Relaxed structures: MgTe

In MgTe, a fraction x of the Te atoms was replaced by Se. Every composition used one cell of 8 atoms with 4 of these sites, and the atoms and the lattice relaxed.

Mg2TeSe (P-4m2), relaxed in PBE (VASP):
{"group": "P-4m2", "cell": {"a": 4.423, "c": 6.232}, "sites": [["Mg", "2g", 0, 0.5, 0.2284], ["Se", "1a", 0, 0, 0], ["Te", "1c", 0.5, 0.5, 0.5]]}
